Relaxed structures: Li3PO4

Biaxial strain was applied to Li3PO4 in the (010) plane. Positive strain is tensile. The atoms and the rest of the lattice relaxed, so that the only stress is the imposed one.

Li3PO4 (Pnma), relaxed in r2SCAN:
{"group": "Pnma", "cell": {"a": 10.444, "b": 6.092, "c": 4.906}, "sites": [["Li", "4c", 0.076, 0.25, 0.7024], ["Li", "8d", 0.164, 0.5018, 0.3033], ["O", "4c", 0.051, 0.25, 0.2951], ["O", "4c", 0.0891, 0.75, 0.1241], ["O", "8d", 0.1586, 0.5428, 0.7053], ["P", "4c", 0.0882, 0.75, 0.8088]]}

Li3PO4 (Pnma), relaxed in r2SCAN+D3(BJ)-ATM:
{"group": "Pnma", "cell": {"a": 10.397, "b": 6.068, "c": 4.877}, "sites": [["Li", "4c", 0.0766, 0.25, 0.7026], ["Li", "8d", 0.1642, 0.5018, 0.3039], ["O", "4c", 0.0518, 0.25, 0.294], ["O", "4c", 0.0891, 0.75, 0.1267], ["O", "8d", 0.1586, 0.5422, 0.7059], ["P", "4c", 0.088, 0.75, 0.8099]]}

Li3PO4 (Pnma), +1% biaxial strain in the (010) plane, relaxed in r2SCAN:
{"group": "Pnma", "cell": {"a": 10.548, "b": 6.041, "c": 4.955}, "sites": [["Li", "4c", 0.0741, 0.25, 0.7016], ["Li", "8d", 0.164, 0.5016, 0.3034], ["O", "4c", 0.0488, 0.25, 0.2976], ["O", "4c", 0.0888, 0.75, 0.1202], ["O", "8d", 0.1591, 0.5415, 0.7054], ["P", "4c", 0.0888, 0.75, 0.8078]]}

Li3PO4 (Pnma), +1% biaxial strain in the (010) plane, relaxed in PBEsol:
{"group": "Pnma", "cell": {"a": 10.58, "b": 6.05, "c": 4.969}, "sites": [["Li", "4c", 0.0736, 0.25, 0.7024], ["Li", "8d", 0.1638, 0.5015, 0.3024], ["O", "4c", 0.0488, 0.25, 0.2992], ["O", "4c", 0.0889, 0.75, 0.1197], ["O", "8d", 0.1595, 0.5407, 0.7041], ["P", "4c", 0.089, 0.75, 0.8066]]}

Li3PO4 (Pnma), +1% biaxial strain in the (010) plane, relaxed in r2SCAN+D3(BJ)-ATM:
{"group": "Pnma", "cell": {"a": 10.501, "b": 6.017, "c": 4.926}, "sites": [["Li", "4c", 0.0746, 0.25, 0.7017], ["Li", "8d", 0.1642, 0.5016, 0.3041], ["O", "4c", 0.0495, 0.25, 0.2966], ["O", "4c", 0.0888, 0.75, 0.1227], ["O", "8d", 0.1592, 0.5409, 0.7058], ["P", "4c", 0.0887, 0.75, 0.8088]]}

Li3PO4 (Pnma), +2% biaxial strain in the (010) plane, relaxed in r2SCAN:
{"group": "Pnma", "cell": {"a": 10.652, "b": 5.993, "c": 5.004}, "sites": [["Li", "4c", 0.0723, 0.25, 0.701], ["Li", "8d", 0.164, 0.5014, 0.3033], ["O", "4c", 0.0466, 0.25, 0.2999], ["O", "4c", 0.0885, 0.75, 0.1164], ["O", "8d", 0.1596, 0.5402, 0.7054], ["P", "4c", 0.0894, 0.75, 0.8069]]}

Li3PO4 (Pnma), +2% biaxial strain in the (010) plane, relaxed in PBEsol:
{"group": "Pnma", "cell": {"a": 10.684, "b": 6.001, "c": 5.018}, "sites": [["Li", "4c", 0.0718, 0.25, 0.7018], ["Li", "8d", 0.1639, 0.5013, 0.3023], ["O", "4c", 0.0467, 0.25, 0.3014], ["O", "4c", 0.0886, 0.75, 0.1159], ["O", "8d", 0.1599, 0.5394, 0.7041], ["P", "4c", 0.0895, 0.75, 0.8056]]}

Li3PO4 (Pnma), +2% biaxial strain in the (010) plane, relaxed in r2SCAN+D3(BJ)-ATM:
{"group": "Pnma", "cell": {"a": 10.605, "b": 5.967, "c": 4.975}, "sites": [["Li", "4c", 0.0727, 0.25, 0.701], ["Li", "8d", 0.1642, 0.5013, 0.304], ["O", "4c", 0.0472, 0.25, 0.2991], ["O", "4c", 0.0885, 0.75, 0.1188], ["O", "8d", 0.1598, 0.5395, 0.7058], ["P", "4c", 0.0893, 0.75, 0.8077]]}

Li3PO4 (Pnma), +3% biaxial strain in the (010) plane, relaxed in r2SCAN:
{"group": "Pnma", "cell": {"a": 10.757, "b": 5.948, "c": 5.053}, "sites": [["Li", "4c", 0.0706, 0.25, 0.7004], ["Li", "8d", 0.164, 0.5011, 0.3029], ["O", "4c", 0.0445, 0.25, 0.302], ["O", "4c", 0.0883, 0.75, 0.1126], ["O", "8d", 0.16, 0.539, 0.7054], ["P", "4c", 0.0899, 0.75, 0.8059]]}

Li3PO4 (Pnma), +3% biaxial strain in the (010) plane, relaxed in PBEsol:
{"group": "Pnma", "cell": {"a": 10.789, "b": 5.956, "c": 5.067}, "sites": [["Li", "4c", 0.0701, 0.25, 0.7013], ["Li", "8d", 0.1639, 0.5011, 0.302], ["O", "4c", 0.0446, 0.25, 0.3034], ["O", "4c", 0.0884, 0.75, 0.1122], ["O", "8d", 0.1603, 0.5382, 0.7041], ["P", "4c", 0.0901, 0.75, 0.8047]]}

Li3PO4 (Pnma), +3% biaxial strain in the (010) plane, relaxed in r2SCAN+D3(BJ)-ATM:
{"group": "Pnma", "cell": {"a": 10.709, "b": 5.921, "c": 5.023}, "sites": [["Li", "4c", 0.0709, 0.25, 0.7004], ["Li", "8d", 0.1642, 0.5011, 0.3038], ["O", "4c", 0.045, 0.25, 0.3014], ["O", "4c", 0.0883, 0.75, 0.115], ["O", "8d", 0.1602, 0.5382, 0.7058], ["P", "4c", 0.0899, 0.75, 0.8067]]}

Li3PO4 (Pnma), +3% biaxial strain in the (010) plane, other dimensions held, relaxed in r2SCAN:
{"group": "Pnma", "cell": {"a": 10.757, "b": 6.092, "c": 5.053}, "sites": [["Li", "4c", 0.0717, 0.25, 0.7008], ["Li", "8d", 0.1635, 0.5012, 0.3008], ["O", "4c", 0.0457, 0.25, 0.3006], ["O", "4c", 0.0888, 0.75, 0.1123], ["O", "8d", 0.1588, 0.5429, 0.7041], ["P", "4c", 0.0894, 0.75, 0.8049]]}

Li3PO4 (Pnma), +3% biaxial strain in the (010) plane, other dimensions held, relaxed in PBEsol:
{"group": "Pnma", "cell": {"a": 10.789, "b": 6.102, "c": 5.067}, "sites": [["Li", "4c", 0.0711, 0.25, 0.7015], ["Li", "8d", 0.1634, 0.5012, 0.2998], ["O", "4c", 0.0458, 0.25, 0.3021], ["O", "4c", 0.0889, 0.75, 0.1118], ["O", "8d", 0.1591, 0.5421, 0.7028], ["P", "4c", 0.0896, 0.75, 0.8037]]}

Li3PO4 (Pnma), +3% biaxial strain in the (010) plane, other dimensions held, relaxed in r2SCAN+D3(BJ)-ATM:
{"group": "Pnma", "cell": {"a": 10.709, "b": 6.068, "c": 5.023}, "sites": [["Li", "4c", 0.0722, 0.25, 0.701], ["Li", "8d", 0.1637, 0.5013, 0.3016], ["O", "4c", 0.0463, 0.25, 0.2998], ["O", "4c", 0.0888, 0.75, 0.1147], ["O", "8d", 0.1589, 0.5422, 0.7045], ["P", "4c", 0.0893, 0.75, 0.8058]]}
